Relaxed structures: Mg5La4Y

Films of Mg5La4Y were cut with (110) or (101) faces. Each has the bulk's composition, and bare surfaces. Indices refer to the conventional cell of the ordered crystal (P4/mmm). On the cubic axes of the simpler crystal in which Y and La aren't told apart, (110) is of the type {110} and (101) is of the type {510}. The in-plane lattice was held at the bulk's, and all atoms relaxed.

Mg5La4Y (P4/mmm), relaxed in PBEsol:
{"group": "P4/mmm", "cell": {"a": 3.875, "c": 19.44}, "sites": [["La", "2g", 0, 0, 0.1947], ["La", "2g", 0, 0, 0.3976], ["Mg", "1d", 0.5, 0.5, 0.5], ["Mg", "2h", 0.5, 0.5, 0.0916], ["Mg", "2h", 0.5, 0.5, 0.2962], ["Y", "1a", 0, 0, 0]]}

The (110) surface of Mg5La4Y (P4/mmm), 11.0 Å film, relaxed in r2SCAN:
40
Lattice="19.8118 0 0 0 5.5717 0 0 0 21.2203" pbc="T T F"
La 7.9 2.786 6.34
La 11.911 2.786 6.34
La 3.89 2.786 6.399
La 15.922 2.786 6.399
Mg 1.815 0 6.588
Mg 5.924 0 6.597
Mg 9.906 0 6.612
Mg 13.888 0 6.597
Mg 17.997 0 6.588
Y 0 2.786 6.619
Mg 9.906 2.786 9.012
Mg 5.919 2.786 9.052
Mg 13.893 2.786 9.052
Mg 1.889 2.786 9.176
Mg 17.923 2.786 9.176
Y 0 0 9.35
La 3.915 0 9.35
La 7.913 0 9.416
La 11.899 0 9.416
La 15.896 0 9.35
La 7.913 2.786 11.805
La 11.899 2.786 11.805
Y 0 2.786 11.87
La 3.915 2.786 11.87
La 15.896 2.786 11.87
Mg 1.889 0 12.044
Mg 17.923 0 12.044
Mg 5.919 0 12.169
Mg 9.906 0 12.208
Mg 13.893 0 12.169
Y 0 0 14.602
Mg 1.815 2.786 14.632
Mg 5.924 2.786 14.623
Mg 9.906 2.786 14.608
Mg 13.888 2.786 14.623
Mg 17.997 2.786 14.632
La 3.89 0 14.821
La 15.922 0 14.821
La 7.9 0 14.88
La 11.911 0 14.88

The (110) surface of Mg5La4Y (P4/mmm), 11.0 Å film, relaxed in PBEsol:
40
Lattice="19.4408 0 0 0 5.4796 0 0 0 21.2203" pbc="T T F"
La 7.759 2.74 6.519
La 11.681 2.74 6.519
Mg 1.794 0 6.56
Mg 5.805 0 6.564
Mg 9.72 0 6.588
Mg 13.636 0 6.564
Mg 17.647 0 6.56
La 3.822 2.74 6.579
La 15.619 2.74 6.579
Y 0 2.74 6.767
Mg 5.8 2.74 9.21
Mg 9.72 2.74 9.179
Mg 13.641 2.74 9.21
Y 0 0 9.288
La 3.829 0 9.272
La 7.758 0 9.328
La 11.682 0 9.328
La 15.612 0 9.272
Mg 1.861 2.74 9.293
Mg 17.58 2.74 9.293
Mg 1.861 0 11.927
Mg 17.58 0 11.927
Y 0 2.74 11.932
La 3.829 2.74 11.948
La 7.758 2.74 11.892
La 11.682 2.74 11.892
La 15.612 2.74 11.948
Mg 5.8 0 12.01
Mg 9.72 0 12.042
Mg 13.641 0 12.01
Y 0 0 14.453
La 3.822 0 14.641
La 15.619 0 14.641
Mg 9.72 2.74 14.632
La 7.759 0 14.701
La 11.681 0 14.701
Mg 1.794 2.74 14.66
Mg 5.805 2.74 14.656
Mg 13.636 2.74 14.656
Mg 17.647 2.74 14.66

The (101) surface of Mg5La4Y (P4/mmm), 11.4 Å film, relaxed in r2SCAN:
30
Lattice="20.1997 0 0 0 3.9398 0 0 0 23.7048" pbc="T T F"
La 11.647 0 6.642
Mg 1.809 1.97 6.688
Mg 5.272 1.97 7.214
La 15.69 0 7.336
Mg 8.914 1.97 7.621
Y 19.527 0 8.153
Mg 13.309 1.97 8.752
La 3.1 0 9.074
La 6.884 0 9.606
Mg 17.306 1.97 9.568
La 10.728 0 9.934
Mg 0.615 1.97 10.393
La 14.866 0 11.005
Mg 4.761 1.97 11.439
Y 18.656 0 11.852
Mg 8.556 1.97 11.852
Mg 12.35 1.97 12.266
La 2.246 0 12.699
Mg 16.497 1.97 13.312
La 6.384 0 13.771
La 10.228 0 14.099
Mg 20.005 1.97 14.137
La 14.012 0 14.631
Mg 3.802 1.97 14.953
Y 17.784 0 15.551
Mg 8.198 1.97 16.083
La 1.421 0 16.369
Mg 11.839 1.97 16.49
Mg 15.302 1.97 17.017
La 5.464 0 17.062

The (101) surface of Mg5La4Y (P4/mmm), 11.4 Å film, relaxed in PBEsol:
30
Lattice="19.8231 0 0 0 3.8747 0 0 0 23.7048" pbc="T T F"
La 11.473 0 6.72
Mg 1.751 1.937 6.731
Mg 5.206 1.937 7.276
La 15.389 0 7.396
Mg 8.777 1.937 7.713
Y 19.146 0 8.201
Mg 13.073 1.937 8.835
La 3.045 0 9.093
Mg 16.957 1.937 9.609
La 6.751 0 9.656
La 10.539 0 10.002
Mg 0.62 1.937 10.399
La 14.598 0 11.04
Mg 4.65 1.937 11.42
Y 18.308 0 11.852
Mg 8.396 1.937 11.852
Mg 12.143 1.937 12.285
La 2.195 0 12.664
Mg 16.172 1.937 13.305
La 6.253 0 13.703
La 10.042 0 14.049
Mg 19.659 1.937 14.095
La 13.747 0 14.612
Mg 3.719 1.937 14.869
Y 17.47 0 15.504
Mg 8.016 1.937 15.991
La 1.403 0 16.309
Mg 11.586 1.937 16.429
La 5.32 0 16.985
Mg 15.041 1.937 16.973
